Relaxed structures: Cu2PS4

Biaxial strain was applied to Cu2PS4 in the (001) plane. Positive strain is tensile. Indices refer to the conventional cell of the ordered crystal (I-42m). The atoms and the rest of the lattice relaxed, so that the only stress is the imposed one.

Cu2PS4 (I-42m), -1.2% biaxial strain in the (001) plane, relaxed in r2SCAN:
{"group": "I-42m", "cell": {"a": 5.41, "c": 9.215}, "sites": [["Cu", "4d", 0, 0.5, 0.25], ["P", "2a", 0, 0, 0], ["S", "8i", 0.2282, 0.2282, 0.8815]]}

Cu2PS4 (I-42m), -1.2% biaxial strain in the (001) plane, relaxed in PBEsol:
{"group": "I-42m", "cell": {"a": 5.247, "c": 9.37}, "sites": [["Cu", "4d", 0, 0.5, 0.25], ["P", "2a", 0, 0, 0], ["S", "8i", 0.237, 0.237, 0.8839]]}

Cu2PS4 (I-42m), -1.2% biaxial strain in the (001) plane, relaxed in r2SCAN+D3(BJ)-ATM:
{"group": "I-42m", "cell": {"a": 5.285, "c": 9.393}, "sites": [["Cu", "4d", 0, 0.5, 0.25], ["P", "2a", 0, 0, 0], ["S", "8i", 0.2336, 0.2336, 0.8841]]}

Cu2PS4 (I-42m), -1.2% biaxial strain in the (001) plane, relaxed in HSE06 (doubtful: it relaxed to a cell whose proportions differ from the given one's by over 8%):
{"group": "I-42m", "cell": {"a": 5.61, "c": 8.82}, "sites": [["Cu", "4d", 0, 0.5, 0.25], ["P", "2a", 0, 0, 0], ["S", "8i", 0.2193, 0.2193, 0.8783]]}

Cu2PS4 (I-42m), +1.2% biaxial strain in the (001) plane, relaxed in r2SCAN:
{"group": "I-42m", "cell": {"a": 5.542, "c": 8.888}, "sites": [["Cu", "4d", 0, 0.5, 0.25], ["P", "2a", 0, 0, 0], ["S", "8i", 0.2235, 0.2235, 0.8785]]}

Cu2PS4 (I-42m), +1.2% biaxial strain in the (001) plane, relaxed in PBEsol:
{"group": "I-42m", "cell": {"a": 5.374, "c": 9.081}, "sites": [["Cu", "4d", 0, 0.5, 0.25], ["P", "2a", 0, 0, 0], ["S", "8i", 0.2321, 0.2321, 0.8814]]}

Cu2PS4 (I-42m), +1.2% biaxial strain in the (001) plane, relaxed in r2SCAN+D3(BJ)-ATM:
{"group": "I-42m", "cell": {"a": 5.413, "c": 9.082}, "sites": [["Cu", "4d", 0, 0.5, 0.25], ["P", "2a", 0, 0, 0], ["S", "8i", 0.229, 0.229, 0.8816]]}

Cu2PS4 (I-42m), +1.2% biaxial strain in the (001) plane, relaxed in HSE06:
{"group": "I-42m", "cell": {"a": 5.746, "c": 8.548}, "sites": [["Cu", "4d", 0, 0.5, 0.25], ["P", "2a", 0, 0, 0], ["S", "8i", 0.2145, 0.2145, 0.8749]]}

Cu2PS4 (I-42m), +2.4% biaxial strain in the (001) plane, relaxed in r2SCAN:
{"group": "I-42m", "cell": {"a": 5.607, "c": 8.734}, "sites": [["Cu", "4d", 0, 0.5, 0.25], ["P", "2a", 0, 0, 0], ["S", "8i", 0.2211, 0.2211, 0.8769]]}

Cu2PS4 (I-42m), +2.4% biaxial strain in the (001) plane, relaxed in PBEsol:
{"group": "I-42m", "cell": {"a": 5.438, "c": 8.929}, "sites": [["Cu", "4d", 0, 0.5, 0.25], ["P", "2a", 0, 0, 0], ["S", "8i", 0.2297, 0.2297, 0.88]]}

Cu2PS4 (I-42m), +2.4% biaxial strain in the (001) plane, relaxed in r2SCAN+D3(BJ)-ATM:
{"group": "I-42m", "cell": {"a": 5.477, "c": 8.917}, "sites": [["Cu", "4d", 0, 0.5, 0.25], ["P", "2a", 0, 0, 0], ["S", "8i", 0.2267, 0.2267, 0.8801]]}

Cu2PS4 (I-42m), +2.4% biaxial strain in the (001) plane, relaxed in HSE06:
{"group": "I-42m", "cell": {"a": 5.814, "c": 8.417}, "sites": [["Cu", "4d", 0, 0.5, 0.25], ["P", "2a", 0, 0, 0], ["S", "8i", 0.2121, 0.2121, 0.8732]]}

Cu2PS4 (I-42m), +2.4% biaxial strain in the (001) plane, other dimensions held, relaxed in r2SCAN:
{"group": "I-42m", "cell": {"a": 5.607, "c": 9.052}, "sites": [["Cu", "4d", 0, 0.5, 0.25], ["P", "2a", 0, 0, 0], ["S", "8i", 0.2192, 0.2192, 0.8768]]}

Cu2PS4 (I-42m), +2.4% biaxial strain in the (001) plane, other dimensions held, relaxed in PBEsol:
{"group": "I-42m", "cell": {"a": 5.438, "c": 9.228}, "sites": [["Cu", "4d", 0, 0.5, 0.25], ["P", "2a", 0, 0, 0], ["S", "8i", 0.2274, 0.2274, 0.8792]]}

Cu2PS4 (I-42m), +2.4% biaxial strain in the (001) plane, other dimensions held, relaxed in r2SCAN+D3(BJ)-ATM:
{"group": "I-42m", "cell": {"a": 5.477, "c": 9.242}, "sites": [["Cu", "4d", 0, 0.5, 0.25], ["P", "2a", 0, 0, 0], ["S", "8i", 0.2246, 0.2246, 0.8799]]}

Cu2PS4 (I-42m), +2.4% biaxial strain in the (001) plane, other dimensions held, relaxed in HSE06 (doubtful: it relaxed to a cell whose proportions differ from the given one's by over 8%):
{"group": "I-42m", "cell": {"a": 5.814, "c": 8.679}, "sites": [["Cu", "4d", 0, 0.5, 0.25], ["P", "2a", 0, 0, 0], ["S", "8i", 0.2107, 0.2107, 0.8736]]}
